Crystal record: HfTa2Al4 (I4/mmm)

This crystal was derived from ZrTa2Al4 (I4/mmm) by replacing Zr by Hf.

Method
Structure relaxed by r2SCAN in our DFT code. Relaxed separately: the hybrid HSE06 (our DFT code).

Computing times, on virtual CPUs of a shared AMD EPYC server
Method | k-points | One run
r2SCAN (our DFT code) | 9×9×9 | 49 s on 1 CPU
r2SCAN+SOC (our DFT code) | 9×9×9 | 85 s on 1 CPU
MS-B86bl (VASP) | 9×9×9 | not given
HSE06 (our DFT code) | 7×7×7 | 38 s on 4 CPUs
One run is the wall time to compute the 7-atom cell from scratch, at fixed geometry with those k-points, plus any analysis of its bands, orbitals and charges, which differs between methods.

The resistivity is only the part that phonons cause in a perfect, ordered crystal, by the Boltzmann equation with harmonic phonons and no thermal expansion. ABINIT's is scaled to our DFT code's PBEsol plasma energy. In tests, half of 74 compounds measured 1.1 to 2 times r2SCAN's value, or 1.2 to 2.1 times PBEsol's, in part from their defects. A quarter measured more, carbides often several times as much, and a few about a third less than was computed. Spin-orbit coupling is left out, and can matter with Hf or Ta: in tests with Ta, W, Re, Ir and Pt, leaving it out put the resistivity 4 to 36% low. The mean over directions is the inverse of the mean conductivity, and is near a polycrystal's value. HSE06 tends to make a metal's bands too wide and its moments too large, so a GGA is often nearer to measurement.

Structure
The crystal is tetragonal (I4/mmm). Its primitive cell in extended XYZ format, in Å:
7
Lattice="-3.3452 3.3452 2.6958 3.3452 -3.3452 2.6958 3.3452 3.3452 -2.6958" pbc="T T T"
Al 2.041 2.041 0
Al 1.304 1.304 2.696
Al 1.304 -1.304 2.696
Al -1.304 1.304 2.696
Hf 0 0 0
Ta 0 3.345 1.348
Ta 3.345 0 1.348

Properties
Formation energy (eV/atom): r2SCAN gives −0.364, HSE06 gives −0.388
Volume per atom (Å³): r2SCAN gives 17.24, HSE06 gives 17.28
Resistivity from phonons at 300 K (mean over directions), in μΩ cm: r2SCAN gives 42.8
Bulk modulus (GPa): HSE06 gives 147

It has no band gap in r2SCAN, and the states at the Fermi level are mainly Ta d and Hf d. It has none in HSE06 either.

Stability
At 0 K, r2SCAN finds no imaginary vibration in a supercell of 56 atoms, though the machine-learned potential SevenNet-0 finds it unstable, with imaginary vibration at the zone centre (down to 28i cm⁻¹).